Magnetic moments of KZnMnF6 (Imma)

The starting structure is that of CsZnNiF6 (Imma), with Ni replaced by Mn, and Cs replaced by K.

Method
VASP relaxed the atoms and the lattice in PBE+U, with PBE PAW potentials (F, K_sv, Mn_pv, Zn), a 520 eV cutoff, Gaussian smearing of 0.05 eV, U = 3.9 eV on Mn d and 4×4×4 k-points along the computed cell's own vectors. r2SCAN was run once at that geometry, with no U, from the same starting spins. The spins are collinear and spin–orbit coupling is left out, so no moment has an orbital part. An atom's moment is the part within a sphere round it, so the atoms' moments needn't add up to the cell's. In a test, such moments on V to Ni lay typically 0.2 to 0.4 μB from measured ordered moments. In a test, a search of spin orders like the one below ended with antiparallel spins for three in four known antiferromagnets, and with parallel ones for seven in eight ferromagnets.

Computing times, on virtual CPUs of a shared server
Method | k-points | Work | Runs | Total CPU time
PBE+U (VASP) | 4×4×4 | 1 cell of 18 atoms, relaxed | 5 | 2.2 h
r2SCAN (VASP) | 4×4×4 | 1 cell of 18 atoms, fixed geometry | 1 | 84 min
A total includes any relaxation, mostly from another method's geometry, and further runs for band edges, spin states, other properties or references, whose cells and meshes can differ.

A machine-learned potential finds that the relaxed structure, once disturbed, distorts and gains about 6 meV per atom or more. The PBE+U formation energy is against the pure elements, each relaxed by the same method but with no U on Mn. It includes the fitted corrections of Wang et al. (2021) that the Materials Project uses: −0.462 eV for each F and −1.668 eV for each Mn. In a test on known compounds, such values lay typically 0.05 eV per atom from measured enthalpies, and over 0.18 in one case of ten. It doesn't show whether the crystal is stable against other compounds.

Structure
The crystal is orthorhombic (Imma). Its 18-atom cell in JSON:
{"lattice_angstrom": [[-3.604, 3.8929, 5.1149], [3.604, -3.8929, 5.1149], [3.604, 3.8929, -5.1149]], "species": ["F", "F", "F", "F", "F", "F", "F", "F", "F", "F", "F", "F", "K", "K", "Mn", "Mn", "Zn", "Zn"], "fractional": [[0.828, 0.078, 0.75], [0.4158, 0.6658, 0.75], [0.8272, 0.6877, 0.7584], [0.4292, 0.0688, 0.7416], [0.8272, 0.0688, 0.1395], [0.4292, 0.6877, 0.3605], [0.172, 0.922, 0.25], [0.5842, 0.3342, 0.25], [0.1728, 0.3123, 0.2416], [0.5708, 0.9312, 0.2584], [0.1728, 0.9312, 0.8605], [0.5708, 0.3123, 0.6395], [0.8652, 0.6152, 0.25], [0.1348, 0.3848, 0.75], [0.5, 0.0, 0.5], [0.0, 0.0, 0.0], [0.5, 0.0, 0.0], [0.5, 0.5, 0.5]]}

Spin moments in μB, in the same order of atoms:
PBE+U: 0.00 0.00 0.00 0.00 0.00 0.00 0.00 0.00 0.00 0.00 0.00 0.00 0.00 0.00 3.82 −3.82 0.00 0.00
r2SCAN: 0.00 0.00 −0.01 0.01 −0.01 0.01 0.00 0.00 −0.01 0.01 −0.01 0.01 0.00 0.00 3.73 −3.73 0.00 0.00

Results
Property | Method and value
Net spin moment of the 18-atom cell | PBE+U gives 0.00 μB, r2SCAN gives 0.00 μB
Formation energy | PBE+U gives −2.808 eV/atom
Volume | PBE+U gives 15.95 Å³ per atom

In PBE+U the state given has antiparallel spins that cancel, and a gap at the computed k-points. Its spins started with sizes of 5 μB on Mn. The crystal was first relaxed from a start with parallel spins, and one other pattern of signs was then tried at that geometry. That lay 16 meV per atom of Mn below the first state, so it was relaxed in its turn and is the one given. The first had parallel spins, with a net moment of 8.00 μB for this cell. An order that wasn't tried may lie lower. The relaxation kept the symmetry of the atoms and their starting spins. Any distortions of under 0.02 Å were then averaged out.